Relaxed structures: MgTiO3

Films of MgTiO3 with (100) faces were cut to different thicknesses. Each has the bulk's composition, and bare surfaces. Indices refer to the conventional cell of the ordered crystal (P-1). The in-plane lattice was held at the bulk's, and all atoms relaxed.

MgTiO3 (P-1), relaxed in r2SCAN:
{"group": "P-1", "cell": {"a": 5.422, "b": 5.467, "c": 5.714, "alpha": 64.87, "beta": 70.91, "gamma": 71.9}, "sites": [["Mg", "2i", 0.0772, 0.4509, 0.2457], ["O", "2i", 0.1643, 0.6852, 0.8716], ["O", "2i", 0.2671, 0.5414, 0.4539], ["O", "2i", 0.3467, 0.105, 0.3416], ["Ti", "2i", 0.4127, 0.7496, 0.5756]]}

MgTiO3 (P-1), relaxed in r2SCAN+rVV10:
{"group": "P-1", "cell": {"a": 5.414, "b": 5.451, "c": 5.683, "alpha": 64.86, "beta": 70.61, "gamma": 71.47}, "sites": [["Mg", "2i", 0.0777, 0.4517, 0.2449], ["O", "2i", 0.1584, 0.6914, 0.8711], ["O", "2i", 0.267, 0.5422, 0.453], ["O", "2i", 0.3509, 0.1058, 0.3364], ["Ti", "2i", 0.4112, 0.7509, 0.5753]]}

The (100) surface of MgTiO3 (P-1), 5.0 Å film, relaxed in HSE06:
10
Lattice="5.7237 -0.0131 0 -2.3026 4.9502 0 0 0 17.2408" pbc="T T F"
O 4.274 1.324 6.692
Mg 0.123 2.288 7.012
O 0.628 3.924 7.824
O 1.615 1.562 7.937
Ti 3.311 0.798 8.042
Ti 1.871 3.134 9.199
O 3.567 2.37 9.304
O 4.554 0.008 9.417
Mg -0.665 1.657 10.229
O 0.908 2.608 10.549

The (100) surface of MgTiO3 (P-1), 5.0 Å film, relaxed in PBEsol:
10
Lattice="5.736 -0.0004 0 -2.2966 4.9428 0 0 0 17.2408" pbc="T T F"
O 4.261 1.319 6.664
Mg 0.094 2.276 7.038
O 0.624 3.918 7.839
Ti 3.315 0.802 8.043
O 1.602 1.552 7.963
Ti 1.888 3.139 9.198
O 3.6 2.389 9.278
O 4.578 0.023 9.402
Mg -0.628 1.666 10.203
O 0.941 2.622 10.577

The (100) surface of MgTiO3 (P-1), 5.0 Å film, relaxed in r2SCAN:
10
Lattice="5.7139 -0.0195 0 -2.3041 4.9577 0 0 0 17.2408" pbc="T T F"
O 4.245 1.312 6.664
Mg 0.104 2.281 7.017
O 0.61 3.918 7.829
Ti 3.297 0.791 8.039
O 1.586 1.545 7.959
Ti 1.872 3.139 9.202
O 3.583 2.385 9.282
O 4.559 0.012 9.412
Mg -0.648 1.669 10.224
O 0.924 2.618 10.577

The (100) surface of MgTiO3 (P-1), 5.0 Å film, relaxed in r2SCAN+rVV10:
10
Lattice="5.6834 -0.0221 0 -2.2942 4.9446 0 0 0 17.2408" pbc="T T F"
O 4.202 1.298 6.648
Mg 0.086 2.267 7.024
O 0.597 3.899 7.838
Ti 3.273 0.784 8.038
O 1.557 1.527 7.984
Ti 1.867 3.133 9.202
O 3.583 2.389 9.257
O 4.542 0.017 9.403
Mg -0.63 1.672 10.217
O 0.938 2.619 10.593

The (100) surface of MgTiO3 (P-1), 10.0 Å film, relaxed in HSE06:
20
Lattice="5.7237 -0.0131 0 -2.3026 4.9502 0 0 0 22.2591" pbc="T T F"
O 4.234 1.348 6.812
Mg 0.06 2.345 6.979
O 1.659 1.749 7.773
O 0.403 3.993 7.84
Ti 3.244 0.778 8.122
Ti 1.709 3.107 9.161
O 2.265 4.855 9.315
O 3.157 1.997 9.786
O 0.621 2.628 10.436
Mg 4.886 1.309 10.676
Mg 2.058 1.617 11.583
O 0.599 0.312 11.824
O 3.786 0.93 12.473
O 2.376 3.022 12.944
Ti 2.932 4.77 13.098
Ti 3.7 2.149 14.137
O -1.486 3.897 14.419
O -0.439 1.191 14.487
Mg 1.16 0.595 15.28
O 2.709 1.579 15.447

The (100) surface of MgTiO3 (P-1), 10.0 Å film, relaxed in PBEsol:
20
Lattice="5.736 -0.0004 0 -2.2966 4.9428 0 0 0 22.2591" pbc="T T F"
O 4.206 1.354 6.796
Mg 0.027 2.332 7.009
O 1.633 1.734 7.801
O 0.395 3.989 7.856
Ti 3.234 0.785 8.132
Ti 1.706 3.115 9.174
O 2.28 4.864 9.313
O 3.167 2.012 9.793
O 0.619 2.65 10.47
Mg 4.899 1.327 10.678
Mg 2.066 1.614 11.582
O 0.611 0.292 11.789
O 3.798 0.929 12.466
O 2.389 3.02 12.946
Ti 2.962 4.769 13.085
Ti 3.731 2.156 14.127
O -1.462 3.895 14.403
O -0.404 1.207 14.459
Mg 1.202 0.609 15.251
O 2.759 1.587 15.463

The (100) surface of MgTiO3 (P-1), 10.0 Å film, relaxed in r2SCAN:
20
Lattice="5.7139 -0.0195 0 -2.3041 4.9577 0 0 0 22.2591" pbc="T T F"
O 4.185 1.348 6.792
Mg 0.02 2.354 6.986
O 1.612 1.749 7.791
O 0.353 4 7.862
Ti 3.208 0.782 8.128
Ti 1.684 3.121 9.176
O 2.258 4.872 9.306
O 3.142 2.005 9.797
O 0.606 2.655 10.478
Mg 4.874 1.31 10.676
Mg 2.054 1.612 11.583
O 0.609 0.286 11.781
O 3.786 0.917 12.462
O 2.366 3.007 12.953
Ti 2.94 4.758 13.083
Ti 3.721 2.14 14.131
O -1.443 3.899 14.397
O -0.397 1.193 14.468
Mg 1.195 0.587 15.273
O 2.743 1.574 15.467

The (100) surface of MgTiO3 (P-1), 10.0 Å film, relaxed in r2SCAN+rVV10:
20
Lattice="5.6834 -0.0221 0 -2.2942 4.9446 0 0 0 22.2591" pbc="T T F"
O 4.111 1.35 6.791
Mg -0.028 2.36 7.006
O 1.553 1.747 7.824
O 0.298 3.995 7.901
Ti 3.155 0.788 8.144
Ti 1.648 3.126 9.196
O 2.238 4.871 9.296
O 3.113 2.008 9.805
O 0.591 2.674 10.52
Mg 4.846 1.308 10.673
Mg 2.044 1.602 11.586
O 0.616 0.258 11.739
O 3.777 0.902 12.454
O 2.357 2.984 12.963
Ti 2.948 4.729 13.063
Ti 3.735 2.122 14.115
O -0.347 1.185 14.435
O -1.386 3.882 14.358
Mg 1.235 0.573 15.253
O 2.779 1.56 15.468

The (100) surface of MgTiO3 (P-1), 15.1 Å film, relaxed in HSE06:
30
Lattice="5.7237 -0.0131 0 -2.3026 4.9502 0 0 0 27.2774" pbc="T T F"
O 4.235 1.35 6.826
Mg 0.049 2.363 6.973
O 1.659 1.777 7.753
O 0.383 4.013 7.837
Ti 3.23 0.792 8.129
Ti 1.68 3.115 9.16
O 2.233 4.86 9.342
O 3.117 1.998 9.8
O 0.57 2.616 10.407
Mg 4.841 1.308 10.717
Mg 1.995 1.627 11.568
O 0.535 0.375 11.927
O 3.747 0.99 12.489
O 2.254 3.066 12.907
Ti 2.883 4.757 13.192
Ti 3.519 2.115 14.086
O -1.576 3.819 14.371
O 4.958 0.932 14.788
O 2.446 1.559 15.35
Mg 0.986 0.308 15.709
Mg 3.864 0.613 16.561
O 0.108 4.269 16.87
O 3.286 4.873 17.477
O 4.169 2.012 17.936
Ti -1.001 3.769 18.118
Ti -0.249 1.142 19.149
O 0.296 2.872 19.44
O 1.322 0.157 19.524
Mg 0.629 4.521 20.304
O 4.47 0.572 20.452

The (100) surface of MgTiO3 (P-1), 15.1 Å film, relaxed in PBEsol:
30
Lattice="5.736 -0.0004 0 -2.2966 4.9428 0 0 0 27.2774" pbc="T T F"
O 4.224 1.351 6.809
Mg 0.031 2.35 6.999
O 1.65 1.765 7.774
O 0.385 4.009 7.852
Ti 3.233 0.797 8.138
Ti 1.688 3.12 9.171
O 2.258 4.867 9.342
O 3.134 2.01 9.807
O 0.573 2.633 10.434
Mg 4.858 1.323 10.722
Mg 2.007 1.622 11.567
O 0.545 0.363 11.914
O 3.755 0.99 12.487
O 2.265 3.068 12.903
Ti 2.9 4.76 13.189
Ti 3.531 2.123 14.088
O -1.57 3.815 14.374
O 4.973 0.95 14.791
O 2.447 1.577 15.363
Mg 0.985 0.318 15.71
Mg 3.87 0.617 16.555
O 0.122 4.25 16.843
O 3.297 4.872 17.47
O 4.173 2.016 17.935
Ti -0.993 3.763 18.107
Ti -0.242 1.143 19.139
O 0.31 2.874 19.426
O 1.342 0.175 19.503
Mg 0.664 4.533 20.278
O 4.504 0.589 20.468

The (100) surface of MgTiO3 (P-1), 15.1 Å film, relaxed in r2SCAN:
30
Lattice="5.7139 -0.0195 0 -2.3041 4.9577 0 0 0 27.2774" pbc="T T F"
O 4.209 1.346 6.802
Mg 0.028 2.377 6.969
O 1.633 1.785 7.757
O 0.347 4.023 7.85
Ti 3.211 0.798 8.129
Ti 1.666 3.13 9.168
O 2.236 4.878 9.334
O 3.108 2.005 9.808
O 0.557 2.64 10.435
Mg 4.829 1.311 10.72
Mg 1.99 1.626 11.565
O 0.538 0.363 11.905
O 3.734 0.983 12.483
O 2.237 3.061 12.906
Ti 2.871 4.756 13.187
Ti 3.513 2.115 14.091
O -1.567 3.83 14.371
O 4.954 0.931 14.794
O 2.436 1.57 15.373
Mg 0.984 0.307 15.712
Mg 3.859 0.603 16.558
O 0.112 4.251 16.842
O 3.276 4.866 17.469
O 4.147 1.994 17.943
Ti -0.996 3.761 18.11
Ti -0.237 1.135 19.148
O 0.323 2.868 19.427
O 1.34 0.148 19.52
Mg 0.641 4.514 20.308
O 4.479 0.568 20.475

The (100) surface of MgTiO3 (P-1), 15.1 Å film, relaxed in r2SCAN+rVV10:
30
Lattice="5.6834 -0.0221 0 -2.2942 4.9446 0 0 0 27.2774" pbc="T T F"
O 4.111 1.378 6.818
Mg -0.045 2.416 7.007
O 1.552 1.818 7.804
O 0.264 4.05 7.91
Ti 3.133 0.836 8.162
Ti 1.604 3.165 9.207
O 2.193 4.907 9.341
O 3.052 2.037 9.835
O 0.516 2.689 10.496
Mg 4.774 1.337 10.735
Mg 1.951 1.635 11.585
O 0.514 0.351 11.877
O 3.696 0.984 12.492
O 2.188 3.048 12.945
Ti 2.847 4.739 13.18
Ti 3.499 2.11 14.097
O -1.526 3.822 14.332
O 4.945 0.92 14.786
O 2.443 1.575 15.401
Mg 1.006 0.291 15.693
Mg 3.866 0.567 16.542
O 0.147 4.181 16.781
O 3.294 4.812 17.443
O 4.153 1.942 17.937
Ti -0.941 3.706 18.071
Ti -0.176 1.091 19.115
O 0.399 2.82 19.368
O 1.405 0.108 19.473
Mg 0.708 4.455 20.27
O 4.529 0.526 20.46

The (100) surface of MgTiO3 (P-1), 20.1 Å film, relaxed in HSE06:
40
Lattice="5.7237 -0.0131 0 -2.3026 4.9502 0 0 0 32.2957" pbc="T T F"
O 4.239 1.357 6.825
Mg 0.051 2.377 6.97
O 1.664 1.795 7.747
O 0.378 4.026 7.837
Ti 3.231 0.804 8.128
Ti 1.678 3.126 9.159
O 2.232 4.87 9.345
O 3.112 2.007 9.8
O 0.565 2.619 10.402
Mg 4.835 1.316 10.721
Mg 1.988 1.635 11.564
O 0.529 0.39 11.943
O 3.738 1.001 12.488
O 2.246 3.081 12.895
Ti 2.872 4.768 13.201
Ti 3.489 2.118 14.085
O -1.612 3.822 14.401
O 4.92 0.935 14.801
O 2.395 1.544 15.323
Mg 0.941 0.306 15.75
Mg 3.801 0.624 16.545
O 0.045 4.336 16.973
O 3.243 4.931 17.495
O 4.052 2.057 17.895
Ti -1.049 3.761 18.211
Ti -0.433 1.111 19.095
O 0.194 2.799 19.401
O -1.298 4.878 19.808
O 4.213 0.54 20.353
Mg 0.452 4.245 20.732
Mg 3.329 4.55 21.574
O 1.874 3.261 21.894
O -0.672 3.873 22.496
O 0.208 1.01 22.951
Ti 0.762 2.753 23.137
Ti 1.512 0.126 24.168
O 2.062 1.853 24.458
O 0.776 4.084 24.549
Mg 2.389 3.503 25.325
O -1.799 4.523 25.47

The (100) surface of MgTiO3 (P-1), 20.1 Å film, relaxed in PBEsol:
40
Lattice="5.736 -0.0004 0 -2.2966 4.9428 0 0 0 32.2957" pbc="T T F"
O 4.241 1.337 6.806
Mg 0.045 2.341 6.992
O 1.666 1.759 7.764
O 0.397 4.001 7.843
Ti 3.246 0.787 8.133
Ti 1.698 3.109 9.165
O 2.266 4.857 9.341
O 3.141 2.001 9.804
O 0.577 2.618 10.422
Mg 4.86 1.314 10.723
Mg 2.008 1.62 11.563
O 0.547 0.368 11.931
O 3.753 0.991 12.485
O 2.263 3.076 12.891
Ti 2.896 4.763 13.2
Ti 3.507 2.118 14.086
O -1.599 3.809 14.405
O 4.941 0.947 14.804
O 2.399 1.554 15.331
Mg 0.943 0.31 15.752
Mg 3.812 0.63 16.544
O 0.059 4.328 16.965
O 3.253 4.935 17.491
O 4.057 2.073 17.891
Ti -1.049 3.764 18.21
Ti -0.438 1.119 19.095
O 0.195 2.806 19.405
O -1.295 4.891 19.811
O 4.208 0.572 20.365
Mg 0.45 4.262 20.732
Mg 3.334 4.568 21.572
O 1.881 3.264 21.873
O -0.683 3.881 22.491
O 0.192 1.026 22.954
Ti 0.76 2.773 23.131
Ti 1.508 0.152 24.163
O 2.061 1.882 24.452
O 0.792 4.123 24.532
Mg 2.413 3.541 25.304
O -1.783 4.545 25.49

The (100) surface of MgTiO3 (P-1), 20.1 Å film, relaxed in r2SCAN:
40
Lattice="5.7139 -0.0195 0 -2.3041 4.9577 0 0 0 32.2957" pbc="T T F"
O 4.22 1.353 6.8
Mg 0.039 2.384 6.964
O 1.644 1.79 7.75
O 0.358 4.03 7.844
Ti 3.22 0.805 8.125
Ti 1.673 3.136 9.162
O 2.244 4.884 9.333
O 3.114 2.011 9.803
O 0.561 2.641 10.424
Mg 4.832 1.316 10.72
Mg 1.991 1.635 11.559
O 0.539 0.377 11.92
O 3.733 0.997 12.479
O 2.231 3.078 12.896
Ti 2.866 4.769 13.195
Ti 3.487 2.119 14.087
O -1.595 3.833 14.397
O 4.918 0.933 14.805
O 2.386 1.553 15.337
Mg 0.938 0.306 15.753
Mg 3.795 0.619 16.543
O 0.043 4.329 16.959
O 3.225 4.93 17.49
O 4.024 2.05 17.898
Ti -1.058 3.764 18.209
Ti -0.437 1.114 19.101
O 0.198 2.805 19.4
O -1.304 4.885 19.816
O 4.194 0.548 20.376
Mg 0.438 4.247 20.737
Mg 3.311 4.547 21.576
O 1.868 3.242 21.871
O -0.685 3.872 22.493
O 0.185 0.999 22.963
Ti 0.756 2.747 23.134
Ti 1.513 0.12 24.171
O 2.071 1.852 24.452
O 0.785 4.093 24.546
Mg 2.39 3.499 25.332
O -1.791 4.53 25.496

The (100) surface of MgTiO3 (P-1), 20.1 Å film, relaxed in r2SCAN+rVV10:
40
Lattice="5.6834 -0.0221 0 -2.2942 4.9446 0 0 0 32.2957" pbc="T T F"
O 4.101 1.409 6.83
Mg -0.057 2.449 7.014
O 1.54 1.851 7.811
O 0.25 4.084 7.916
Ti 3.12 0.868 8.173
Ti 1.587 3.196 9.215
O 4.47 -0.007 9.355
O 3.034 2.069 9.845
O 0.496 2.717 10.501
Mg 4.754 1.368 10.751
Mg 1.929 1.671 11.593
O 0.493 0.392 11.908
O 3.671 1.024 12.503
O 2.162 3.093 12.945
Ti 2.82 4.778 13.206
Ti 3.45 2.14 14.109
O -1.58 3.852 14.38
O 4.885 0.95 14.815
O 2.367 1.585 15.381
Mg 0.933 0.317 15.752
Mg 3.774 0.603 16.543
O 0.047 4.279 16.915
O 3.212 4.892 17.481
O 3.993 2.012 17.916
Ti -1.037 3.724 18.186
Ti -0.406 1.087 19.09
O 0.252 2.772 19.35
O -1.258 4.841 19.792
O 4.214 0.528 20.387
Mg 0.484 4.194 20.702
Mg 3.343 4.475 21.545
O 1.918 3.147 21.795
O -0.621 3.796 22.451
O 0.238 0.927 22.941
Ti 0.826 2.669 23.08
Ti 1.587 0.052 24.123
O 2.163 1.781 24.38
O 0.874 4.014 24.485
Mg 2.471 3.416 25.282
O -1.688 4.456 25.466
